Trigonal NbPCl from first principles

The starting structure is that of NbS2 (P-3m1), with S replaced by equal parts of P and Cl in one ordered arrangement.

We optimised the atoms and lattice with plane-wave PBE+D3(BJ) in GPAW, keeping the symmetry. For comparison we relaxed it with optB88-vdW (VASP).

Computing times, on virtual CPUs of a shared server
Method | k-points | One run
PBE+D3(BJ) (GPAW) | 13×13×6 | 74 s on 2 CPUs
optB88-vdW (VASP) | 13×13×6 | not given
TPSS (VASP) | 13×13×6 | not given
One run is the wall time to compute the 3-atom cell from scratch, at fixed geometry with those k-points, plus any analysis of its bands, orbitals and charges, which differs between methods.

A machine-learned potential finds that this structure, once disturbed, distorts and gains at least 25 meV per atom. The density of states is a broadened average over interpolated bands, and can be 20% or more from the value at the Fermi level itself. The formation energy's elemental references include orthorhombic P. The Fermi velocity is from interpolated bands, which at times puts it 10 to 20% too low.

Property | Method and value
Formation energy (eV/atom) | PBE+D3(BJ) gives −0.634, optB88-vdW gives −0.731
Volume per atom (Å³) | PBE+D3(BJ) gives 18.76, optB88-vdW gives 20.05
Density of states at E_F (states/eV per atom) | PBE+D3(BJ) gives 0.76, optB88-vdW gives 0.94
Mean Fermi velocity (10⁵ m/s) | PBE+D3(BJ) gives 3.2, optB88-vdW gives 2.5

It has no band gap in PBE+D3(BJ), and the states at the Fermi level are mainly Nb d. Local-orbital vdW-DF2 in the program SIESTA disagrees on the volume per atom, giving 23.96 Å³.

data_NbPCl
_symmetry_space_group_name_H-M 'P3m1'
_symmetry_Int_Tables_number 156
_cell_length_a 3.316
_cell_length_b 3.316
_cell_length_c 5.912
_cell_angle_alpha 90
_cell_angle_beta 90
_cell_angle_gamma 120
loop_
_atom_site_label
_atom_site_fract_x
_atom_site_fract_y
_atom_site_fract_z
P1 0.6667 0.3333 0.7298
Cl1 0.3333 0.6667 0.2808
Nb1 0 0 0.9894